Relaxed structures: Ti6MoFe

A uniaxial stress strained Ti6MoFe along [001]. Positive strain is tensile. The atoms and the rest of the lattice relaxed, so that the only stress is the imposed one.

Ti6MoFe (I4/mmm), relaxed in PBEsol (GPAW):
{"group": "I4/mmm", "cell": {"a": 4.315, "c": 13.131}, "sites": [["Fe", "2b", 0, 0, 0.5], ["Mo", "2a", 0, 0, 0], ["Ti", "4e", 0, 0, 0.2494], ["Ti", "8g", 0, 0.5, 0.1106]]}

Ti6MoFe (I4/mmm), +0.75% uniaxial strain along [001], relaxed in r2SCAN (VASP):
{"group": "I4/mmm", "cell": {"a": 4.348, "c": 13.427}, "sites": [["Fe", "2b", 0, 0, 0.5], ["Mo", "2a", 0, 0, 0], ["Ti", "4e", 0, 0, 0.2495], ["Ti", "8g", 0, 0.5, 0.109]]}

Ti6MoFe (I4/mmm), +0.75% uniaxial strain along [001], relaxed in PBEsol (GPAW):
{"group": "I4/mmm", "cell": {"a": 4.306, "c": 13.229}, "sites": [["Fe", "2b", 0, 0, 0.5], ["Mo", "2a", 0, 0, 0], ["Ti", "4e", 0, 0, 0.2492], ["Ti", "8g", 0, 0.5, 0.1103]]}

Ti6MoFe (I4/mmm), +1.5% uniaxial strain along [001], relaxed in r2SCAN (VASP):
{"group": "I4/mmm", "cell": {"a": 4.34, "c": 13.526}, "sites": [["Fe", "2b", 0, 0, 0.5], ["Mo", "2a", 0, 0, 0], ["Ti", "4e", 0, 0, 0.2494], ["Ti", "8g", 0, 0.5, 0.1087]]}

Ti6MoFe (I4/mmm), +1.5% uniaxial strain along [001], relaxed in PBEsol (GPAW):
{"group": "I4/mmm", "cell": {"a": 4.297, "c": 13.328}, "sites": [["Fe", "2b", 0, 0, 0.5], ["Mo", "2a", 0, 0, 0], ["Ti", "4e", 0, 0, 0.2491], ["Ti", "8g", 0, 0.5, 0.11]]}

Ti6MoFe (I4/mmm), +2.25% uniaxial strain along [001], relaxed in r2SCAN (VASP):
{"group": "I4/mmm", "cell": {"a": 4.332, "c": 13.626}, "sites": [["Fe", "2b", 0, 0, 0.5], ["Mo", "2a", 0, 0, 0], ["Ti", "4e", 0, 0, 0.2494], ["Ti", "8g", 0, 0.5, 0.1084]]}

Ti6MoFe (I4/mmm), +2.25% uniaxial strain along [001], relaxed in PBEsol (GPAW):
{"group": "I4/mmm", "cell": {"a": 4.288, "c": 13.426}, "sites": [["Fe", "2b", 0, 0, 0.5], ["Mo", "2a", 0, 0, 0], ["Ti", "4e", 0, 0, 0.249], ["Ti", "8g", 0, 0.5, 0.1097]]}

Ti6MoFe (I4/mmm), +2.25% uniaxial strain along [001], other dimensions held, relaxed in r2SCAN (VASP):
{"group": "I4/mmm", "cell": {"a": 4.357, "c": 13.626}, "sites": [["Fe", "2b", 0, 0, 0.5], ["Mo", "2a", 0, 0, 0], ["Ti", "4e", 0, 0, 0.2494], ["Ti", "8g", 0, 0.5, 0.1083]]}

Ti6MoFe (I4/mmm), +2.25% uniaxial strain along [001], other dimensions held, relaxed in PBEsol (GPAW):
{"group": "I4/mmm", "cell": {"a": 4.315, "c": 13.426}, "sites": [["Fe", "2b", 0, 0, 0.5], ["Mo", "2a", 0, 0, 0], ["Ti", "4e", 0, 0, 0.249], ["Ti", "8g", 0, 0.5, 0.1095]]}
